Orthorhombic PtZn7Ni from first principles

This crystal was built from PtAu8 (I4/mmm) by replacing Au by Zn, then replacing 12.5% of the Zn by Ag in an ordered pattern, then replacing Ag by Ni.

r2SCAN: meta-GGA DFT, gave the structure
HSE06: hybrid DFT, relaxed for itself
PBEsol: plane-wave DFT, relaxed for itself
MACE-MPA-0: machine-learned potential, relaxed for itself

Computing times, on virtual CPUs of a shared AMD EPYC server
Method | k-points | One run
r2SCAN | 9×9×9 | 3.3 min on 1 CPU
PBEsol | 9×9×9 | 2 min on 1 CPU
r2SCAN+rVV10 | 9×9×9 | 1.9 min on 1 CPU
HSEsol | 9×9×9 | 76 s on 16 CPUs
HSE06 | 9×9×9 | 90 s on 16 CPUs
MACE-MPA-0 | n/a | under 1 s on 1 CPU
One run is the wall time to compute the 9-atom cell from scratch, at fixed geometry with those k-points, plus any analysis of its bands, orbitals and charges, which differs between methods.

The properties listed below are for a state with no moment on Ni. HSE06 tends to make a metal's bands too wide and its moments too large, so a GGA is often nearer to measurement. The density of states is a broadened average over interpolated bands, and can be 20% or more from the value at the Fermi level itself.

The crystal is orthorhombic (Fmm2). Its primitive cell in extended XYZ format, in Å:
9
Lattice="-3.9975 3.9975 1.8931 3.9975 -3.9975 1.8931 4.0176 4.0176 -1.8931" pbc="T T T"
Pt 0.056 0.056 0
Ni 2.603 2.603 0
Zn 1.376 1.376 1.893
Zn 5.265 2.673 0
Zn 2.673 5.265 0
Zn 2.71 0.022 0
Zn 1.424 3.956 1.893
Zn 0.022 2.71 0
Zn 3.956 1.424 1.893

Property | r2SCAN | HSE06 | PBEsol | MACE-MPA-0
Formation energy (eV/atom) | −0.206 | −0.237 | −0.199 | −0.207
Volume per atom (Å³) | 13.51 | 14.03 | 13.33 | 14.02
Bulk modulus (GPa) | 124 | n/a | 127 | 97
Density of states at E_F (states/eV per atom) | 0.30 | 0.25 | 0.32 | n/a
Shear modulus (GPa) | 39 | n/a | 39 | 31
Debye temperature from elasticity (K) | 281 | n/a | 283 | 253
Highest phonon at Γ (cm⁻¹) | n/a | n/a | 207 | 178

It has no band gap in r2SCAN. It has none in HSEsol or HSE06 either.

At 0 K, PBEsol finds no imaginary vibration at the zone centre.